Crystal record: CaYSe2 (P4/mmm)

The starting structure is a calculated one, made by putting other elements into a structure from the Materials Project or the Crystallography Open Database and relaxing it with the learned potential PET-OMat.

How was it computed?
We optimised the atoms and lattice with plane-wave r2SCAN in our DFT code, keeping the symmetry. For comparison we relaxed it with PBEsol (our DFT code).

Computing times, on virtual CPUs of a shared AMD EPYC server
Method | k-points | One run
r2SCAN (our DFT code) | 9×9×7 | 25 s on 1 CPU
PBEsol (our DFT code) | 9×9×7 | 15 s on 1 CPU
SCAN+rVV10 (VASP) | 9×9×7 | not given
revTPSS (VASP) | 9×9×7 | not given
HSE06 (our DFT code) | 7×7×6 | 55 s on 2 CPUs
M06-SX (VASP) | 8×8×6 | not given
RPA@r2SCAN (VASP) | n/a | not given
One run is the wall time to compute the 4-atom cell from scratch, at fixed geometry with those k-points, plus any analysis of its bands, orbitals and charges, which differs between methods. M06-SX (VASP) takes its exact exchange from every second k-point along each axis. The RPA's time for a cell covers about twenty starts of its program, on the primitive cell and several k-meshes, which count as one run.

The plasma energy is the unscreened one, from the bands' slopes on the Fermi surface, which was sampled on a fine grid of its own, and not on the k-mesh. It is not the plasmon's energy, which is shifted by transitions between bands. Among metals that have been measured, Drude fits to optical data mostly come within 10% of such values for simple and noble metals. They are up to about 40% lower for transition metals and their compounds, and lower still for strongly correlated ones. The mean over directions is a root mean square. The resistivity is only the part that phonons cause in a perfect, ordered crystal, by the Boltzmann equation with harmonic phonons and no thermal expansion. In tests, half of 74 compounds measured 1.1 to 2 times r2SCAN's value, or 1.2 to 2.1 times PBEsol's, in part from their defects. A quarter measured more, carbides often several times as much, and a few about a third less than was computed. The mean over directions is the inverse of the mean conductivity, and is near a polycrystal's value.

What does the calculation predict?
Property | r2SCAN | PBEsol
Formation energy (eV/atom) | −2.158 | −1.943
Volume per atom (Å³) | 24.66 | 23.77
Resistivity from phonons at 300 K (mean over directions), in μΩ cm | 23.9 | 20.5
Drude plasma energy (mean over directions), in eV | 4.67 | 4.74

It has no band gap in r2SCAN, and the states at the Fermi level are mainly Y d. It has none in HSE06 or M06-SX either.

What is known of its stability?
At 0 K, r2SCAN finds no imaginary vibration in a supercell of 72 atoms. The RPA's numerical error is about 5 meV per atom in a crystal with a clear gap and 15 in one without, or at times three times that, so it doesn't resolve smaller differences. In RPA@r2SCAN (VASP), at the r2SCAN geometry, this crystal's formation energy from the elements is −2.097 eV/atom.

Where are the atoms?
The crystal is tetragonal (P4/mmm). Its primitive cell in fractional coordinates:
a, b, c = 4.114, 4.114, 5.829 Å; α, β, γ = 90°, 90°, 90°
Ca 0 0 0
Se 0 0 0.5
Se 0.5 0.5 0
Y 0.5 0.5 0.5